Relaxed structures: LaRhGe3

In LaRhGe3, a fraction x of the Rh atoms was replaced by Ni. Every composition used one cell of 10 atoms with 2 of these sites, and the atoms and the lattice relaxed.

LaRhGe3 (Fmm2), relaxed in r2SCAN (our DFT code):
{"group": "Fmm2", "cell": {"a": 6.273, "b": 6.276, "c": 10.081}, "sites": [["Ge", "4a", 0, 0, 0.5746], ["Ge", "8b", 0.25, 0.25, 0.2334], ["La", "4a", 0, 0, 0.9956], ["Rh", "4a", 0, 0, 0.3357]]}

LaRhGe3 (Fmm2), relaxed in PBEsol (our DFT code):
{"group": "Fmm2", "cell": {"a": 6.215, "b": 6.221, "c": 10.024}, "sites": [["Ge", "4a", 0, 0, 0.5747], ["Ge", "8b", 0.25, 0.25, 0.2331], ["La", "4a", 0, 0, 0.9954], ["Rh", "4a", 0, 0, 0.3364]]}

LaRhGe3 (Fmm2), relaxed in GAM (VASP):
{"group": "Fmm2", "cell": {"a": 6.263, "b": 6.271, "c": 10.303}, "sites": [["Ge", "4a", 0, 0, 0.5732], ["Ge", "8b", 0.25, 0.25, 0.2313], ["La", "4a", 0, 0, 0.9993], ["Rh", "4a", 0, 0, 0.3376]]}

LaRhGe3 (Fmm2), relaxed in HSE06 (our DFT code):
{"group": "Fmm2", "cell": {"a": 6.241, "b": 6.244, "c": 10.081}, "sites": [["Ge", "4a", 0, 0, 0.5736], ["Ge", "8b", 0.25, 0.25, 0.2336], ["La", "4a", 0, 0, 0.9962], ["Rh", "4a", 0, 0, 0.3355]]}

La2NiRhGe6 (Amm2), relaxed in PBEsol (our DFT code):
{"group": "Amm2", "cell": {"a": 6.202, "b": 6.194, "c": 9.816}, "sites": [["Ge", "2a", 0, 0, 0.431], ["Ge", "2b", 0.5, 0, 0.9198], ["Ge", "8f", 0.2449, 0.2475, 0.7653], ["La", "2a", 0, 0, 0.0067], ["La", "2b", 0.5, 0, 0.505], ["Ni", "2a", 0, 0, 0.6677], ["Rh", "2b", 0.5, 0, 0.1634]]}

La2NiRhGe6 (Amm2), relaxed in GAM (VASP):
{"group": "Amm2", "cell": {"a": 6.27, "b": 6.251, "c": 9.998}, "sites": [["Ge", "2a", 0, 0, 0.432], ["Ge", "2b", 0.5, 0, 0.9197], ["Ge", "8f", 0.243, 0.2494, 0.7659], ["La", "2a", 0, 0, 0.006], ["La", "2b", 0.5, 0, 0.5054], ["Ni", "2a", 0, 0, 0.6663], ["Rh", "2b", 0.5, 0, 0.1617]]}

La2NiRhGe6 (Amm2), relaxed in HSE06 (our DFT code):
{"group": "Amm2", "cell": {"a": 6.231, "b": 6.222, "c": 9.88}, "sites": [["Ge", "2a", 0, 0, 0.4305], ["Ge", "2b", 0.5, 0, 0.9205], ["Ge", "8f", 0.2456, 0.2478, 0.7653], ["La", "2a", 0, 0, 0.006], ["La", "2b", 0.5, 0, 0.5044], ["Ni", "2a", 0, 0, 0.6685], ["Rh", "2b", 0.5, 0, 0.1638]]}
